Relaxed structures from a DFT study of As on O's site in HfO2 (P21/c)

They can include metastable forms and reference structures, such as a clean host or a free molecule. Learned potentials proposed many of the starting structures, and made any amorphous part.

A periodic cell (AsHf24O47, net moment 1 μB), relaxed in DD-RSH-CAM:
72
Lattice="5.9776 -5.1817 -5.2301 5.9776 5.1817 -5.2301 3.3847 0 10.4407" pbc="T T T"
O 8.482 0.873 -7.045
Hf 10.218 -0.19 -6.749
Hf 7.279 -2.769 -6.314
Hf 7.318 2.384 -6.331
O 8.99 -1.703 -6.032
O 10.693 1.344 -5.331
O 6.202 -1.252 -5.119
O 11.242 -1.288 -5.119
O 6.225 3.935 -5.132
O 8.013 -3.451 -4.39
O 7.982 1.777 -4.384
Hf 9.747 -2.377 -4.15
Hf 9.722 2.79 -4.111
Hf 12.021 0.21 -3.787
Hf 6.859 0.208 -3.713
O 8.578 -0.858 -3.438
O 5.315 -3.791 -2.765
O 5.304 1.345 -2.741
O 10.395 1.285 -2.725
O 10.883 -1.36 -2.524
O 5.718 -1.267 -2.527
O 5.784 3.82 -2.536
O 7.548 0.76 -1.785
O 12.727 0.787 -1.844
O 2.462 0.901 -1.817
Hf 9.33 -0.236 -1.551
Hf 14.463 -0.226 -1.577
Hf 4.161 -0.142 -1.539
Hf 6.492 2.364 -1.12
As 7.334 -4.834 -0.995
Hf 6.24 -2.587 -1.043
O 8.398 3.158 -0.96
O 8.128 -1.798 -0.858
O 3.032 -1.696 -0.8
O 10.04 1.192 -0.113
O 4.885 1.289 -0.137
O 10.446 -1.287 0.087
O 5.275 -1.17 0.107
O 12.313 1.696 0.765
O 7.17 1.781 0.792
O 7.002 -3.188 1.001
Hf 8.939 2.769 1.035
Hf 8.851 -2.378 1.067
Hf 0.89 0.189 1.477
Hf 6.048 0.25 1.487
Hf 11.13 0.187 1.512
O 7.803 -0.748 1.731
O 12.858 -0.864 1.802
O 2.662 -0.788 1.822
O 7.753 4.278 1.774
O 9.531 -3.845 2.453
O 4.467 1.299 2.489
O 9.576 1.339 2.475
O 5.042 -1.429 2.651
O 10.02 -1.337 2.707
O 10.056 3.85 2.694
O 6.729 0.846 3.409
Hf 3.66 -0.295 3.695
Hf 8.465 -0.198 3.672
Hf 5.622 -2.899 4.093
Hf 5.597 2.408 4.132
O 7.321 -1.758 4.357
O 7.318 3.449 4.406
O 9.124 -3.93 5.069
O 4.087 1.243 5.096
O 9.126 1.258 5.076
O 4.576 -1.284 5.321
O 6.335 1.737 6.024
Hf 8.011 -2.367 6.274
Hf 8.041 2.801 6.293
Hf 5.143 0.231 6.733
O 6.842 -0.853 7.011

A periodic cell (AsHf24O47, charge -1), relaxed in DD-RSH-CAM:
72
Lattice="5.9776 -5.1817 -5.2301 5.9776 5.1817 -5.2301 3.3847 0 10.4407" pbc="T T T"
O 8.5 0.869 -7.049
Hf 10.271 -0.184 -6.777
Hf 7.29 -2.773 -6.31
Hf 7.34 2.383 -6.333
O 8.995 -1.694 -6.038
O 10.701 1.356 -5.326
O 6.223 3.926 -5.152
O 11.235 -1.278 -5.109
O 6.206 -1.249 -5.121
O 8.015 -3.457 -4.405
O 7.994 1.775 -4.39
Hf 9.744 -2.369 -4.157
Hf 9.743 2.796 -4.114
Hf 12.045 0.24 -3.807
Hf 6.861 0.211 -3.709
O 8.571 -0.867 -3.421
O 5.262 -3.795 -2.795
O 5.299 1.302 -2.761
O 10.401 1.293 -2.726
O 5.699 3.722 -2.62
O 10.88 -1.352 -2.524
O 5.738 -1.285 -2.523
O 7.554 0.792 -1.791
O 12.718 0.772 -1.826
O 2.476 0.901 -1.819
Hf 14.465 -0.225 -1.573
Hf 9.337 -0.221 -1.546
Hf 4.187 -0.133 -1.543
As 7.254 -4.833 -1.122
Hf 6.527 2.431 -1.124
Hf 6.28 -2.585 -1.019
O 8.484 3.101 -0.953
O 3.048 -1.699 -0.814
O 8.124 -1.739 -0.814
O 10.058 1.181 -0.104
O 4.906 1.315 -0.149
O 10.452 -1.291 0.088
O 5.276 -1.146 0.119
O 12.303 1.718 0.762
O 7.17 1.817 0.803
Hf 8.958 2.771 1.038
O 6.974 -3.131 1.093
Hf 8.839 -2.376 1.078
Hf 0.894 0.17 1.5
Hf 11.143 0.186 1.511
Hf 6.044 0.269 1.49
O 7.814 -0.712 1.729
O 7.781 4.314 1.746
O 12.843 -0.866 1.77
O 2.673 -0.796 1.79
O 9.54 -3.846 2.46
O 4.462 1.309 2.487
O 9.586 1.343 2.481
O 5.029 -1.405 2.662
O 10.015 -1.34 2.706
O 10.066 3.849 2.693
O 6.732 0.854 3.412
Hf 3.597 -0.29 3.706
Hf 8.467 -0.194 3.667
Hf 5.619 -2.884 4.083
Hf 5.576 2.407 4.128
O 7.325 -1.757 4.341
O 7.314 3.437 4.377
O 9.118 -3.926 5.061
O 4.072 1.247 5.104
O 9.136 1.255 5.069
O 4.586 -1.269 5.325
O 6.322 1.729 6.014
Hf 8.015 -2.369 6.272
Hf 8.035 2.778 6.265
Hf 5.143 0.229 6.732
O 6.853 -0.848 7.007

A periodic cell (AsHf24O47, charge +2, atomic moments summing to 0.7 μB), relaxed in r2SCAN:
72
Lattice="5.9776 -5.1817 -5.2301 5.9776 5.1817 -5.2301 3.3847 0 10.4407" pbc="T T T"
O 8.521 0.886 -7.014
Hf 10.182 -0.222 -6.701
Hf 7.3 -2.82 -6.303
Hf 7.341 2.364 -6.256
O 8.968 -1.719 -6.004
O 10.831 1.265 -5.299
O 6.237 -1.272 -5.068
O 6.271 3.922 -5.079
O 11.166 -1.333 -5.044
O 8.059 -3.541 -4.414
O 8.075 1.702 -4.4
Hf 9.692 -2.357 -4.092
Hf 9.792 2.798 -4.111
Hf 6.877 0.22 -3.68
Hf 11.927 0.228 -3.652
O 8.562 -0.87 -3.356
O 5.402 -3.873 -2.679
O 5.276 1.316 -2.719
O 10.402 1.371 -2.672
O 5.788 -1.336 -2.464
O 10.888 -1.287 -2.449
O 5.814 3.832 -2.445
O 7.764 -4.29 -1.789
O 12.755 0.826 -1.803
O 2.506 0.873 -1.824
O 7.631 0.962 -1.797
Hf 4.194 -0.249 -1.522
Hf 9.33 -0.192 -1.485
Hf 14.496 -0.199 -1.531
Hf 6.288 2.283 -1.096
Hf 6.426 -2.743 -1.019
O 8.173 -1.714 -0.79
O 3.037 -1.691 -0.726
As 7.521 4.741 -0.387
O 4.871 1.213 -0.115
O 9.987 1.283 -0.079
O 5.384 -1.251 0.114
O 10.51 -1.231 0.13
O 7.271 1.804 0.705
O 12.326 1.7 0.805
O 7.138 -3.299 0.936
Hf 8.931 -2.36 1.105
Hf 9.053 2.718 1.189
Hf 0.918 0.171 1.537
Hf 6.142 0.247 1.477
Hf 11.178 0.186 1.55
O 12.88 -0.878 1.834
O 7.846 -0.764 1.777
O 7.736 4.238 1.779
O 2.647 -0.954 1.992
O 9.559 -3.87 2.475
O 9.605 1.325 2.547
O 4.544 1.381 2.458
O 5.107 -1.332 2.681
O 10.074 3.834 2.729
O 10.06 -1.347 2.752
O 6.783 0.887 3.404
Hf 3.737 -0.111 3.594
Hf 8.493 -0.222 3.734
Hf 5.648 -2.84 4.148
Hf 5.652 2.451 4.148
O 7.336 -1.738 4.423
O 7.363 3.475 4.428
O 9.122 -3.946 5.119
O 4.105 1.301 5.103
O 9.146 1.251 5.129
O 4.475 -1.294 5.28
O 6.371 1.728 6.029
Hf 8.074 -2.398 6.335
Hf 8.065 2.806 6.317
Hf 5.187 0.233 6.745
O 6.856 -0.909 7.036
